Relaxed structures: MgZn2O3

One point defect at a time was put into MgZn2O3: O vacancy (next to 3 Mg and 1 Zn); Zn-on-Mg antisite. The perfect cell has 24 atoms. Its lattice was held, and the atoms relaxed.

MgZn2O3 (P21), relaxed in r2SCAN (VASP):
{"group": "P2_1", "cell": {"a": 3.256, "b": 5.189, "c": 8.571, "beta": 100.95}, "sites": [["Mg", "2a", 0.2224, 0.5014, 0.4449], ["O", "2a", 0.1119, 0.3822, 0.2233], ["O", "2a", 0.2239, 0.8816, 0.4477], ["O", "2a", 0.4429, 0.3801, 0.8874], ["Zn", "2a", 0.1128, 0.9991, 0.2239], ["Zn", "2a", 0.4447, 0.9965, 0.8898]]}

A neutral O vacancy (next to 3 Mg and 1 Zn) in MgZn2O3 (P21), 24-atom cell, relaxed in r2SCAN (VASP):
23
Lattice="3.2558 0 5.1893 3.2558 0 -5.1893 1.6279 8.4154 0" pbc="T T T"
Zn 3.249 1.887 -2.618
Mg 4.885 4.701 -2.617
Zn 3.267 7.492 -2.559
O 1.632 0.965 -1.971
O 4.881 0.972 -1.989
O 3.243 3.79 -2.022
O 4.884 6.541 -1.942
Zn 1.65 0.903 0.023
Zn 4.864 0.892 0.003
Mg 3.238 3.771 -0.049
Mg 6.534 3.752 -0.044
Zn 1.628 6.577 0.042
Zn 4.883 6.249 0.097
O 3.269 1.923 0.593
O 6.501 1.89 0.579
O 1.627 4.656 0.599
O 6.467 7.446 0.634
O 3.299 7.45 0.634
Zn 3.263 1.884 2.586
Mg 4.881 4.742 2.617
Zn 3.242 7.493 2.629
O 3.267 3.789 3.175
O 4.882 6.577 3.25

A neutral O vacancy (next to 3 Mg and 1 Zn) in MgZn2O3 (P21), 24-atom cell, relaxed in PBE (VASP):
23
Lattice="3.2972 0 5.2645 3.2972 0 -5.2645 1.6486 8.5192 0" pbc="T T T"
Zn 3.291 1.913 -2.655
Mg 4.947 4.756 -2.659
Zn 3.311 7.581 -2.599
O 1.652 0.977 -1.999
O 4.943 0.982 -2.014
O 3.287 3.842 -2.044
O 4.946 6.613 -1.973
Mg 3.275 3.814 -0.051
Zn 1.668 0.917 0.021
Zn 4.929 0.91 0.006
Mg 6.62 3.798 -0.048
Zn 1.647 6.651 0.037
Zn 4.945 6.338 0.093
O 3.31 1.949 0.605
O 6.584 1.923 0.593
O 1.647 4.706 0.61
O 3.333 7.543 0.644
O 6.555 7.54 0.644
Zn 3.304 1.911 2.622
Mg 4.944 4.794 2.659
Zn 3.282 7.582 2.664
O 3.307 3.841 3.226
O 4.945 6.65 3.292

A neutral Zn-on-Mg antisite in MgZn2O3 (P21), 24-atom cell, relaxed in r2SCAN (VASP):
24
Lattice="3.2558 0 5.1893 3.2558 0 -5.1893 1.6279 8.4154 0" pbc="T T T"
O 3.257 1.881 -4.578
Zn 3.256 1.877 -2.594
Mg 4.884 4.683 -2.596
Zn 3.258 7.484 -2.581
O 1.63 0.944 -1.972
O 4.887 0.945 -1.975
O 3.268 3.756 -1.973
O 4.883 6.542 -1.979
Zn 1.627 0.928 0.017
Zn 4.885 0.932 0.014
Mg 3.245 3.747 -0.001
Mg 6.521 3.747 -0.001
Zn 1.625 6.525 0.008
Zn 4.881 6.544 0.007
O 3.256 1.88 0.61
O 1.627 4.652 0.629
O 4.883 4.653 0.588
O 3.251 7.469 0.623
O 6.512 7.472 0.621
Zn 3.262 1.877 2.594
Zn 4.885 4.662 2.578
Zn 3.253 7.485 2.61
O 3.245 3.757 3.216
O 4.883 6.542 3.211

A neutral Zn-on-Mg antisite in MgZn2O3 (P21), 24-atom cell, relaxed in PBE (VASP):
24
Lattice="3.2972 0 5.2645 3.2972 0 -5.2645 1.6486 8.5192 0" pbc="T T T"
O 3.299 1.91 -4.643
Zn 3.295 1.904 -2.632
Mg 4.946 4.74 -2.638
Zn 3.301 7.576 -2.618
O 1.648 0.957 -1.999
O 4.947 0.958 -2.001
O 3.312 3.807 -1.999
O 4.946 6.618 -2.006
Zn 1.648 0.941 0.016
Zn 4.947 0.946 0.014
Mg 3.286 3.795 -0.004
Mg 6.606 3.795 -0.004
Zn 1.648 6.601 0.008
Zn 4.946 6.621 0.008
O 3.296 1.908 0.62
O 1.649 4.703 0.64
O 4.946 4.704 0.593
O 3.294 7.561 0.633
O 6.597 7.564 0.632
Zn 3.3 1.904 2.631
Zn 4.946 4.717 2.61
Zn 3.294 7.577 2.647
O 3.282 3.807 3.265
O 4.946 6.621 3.259
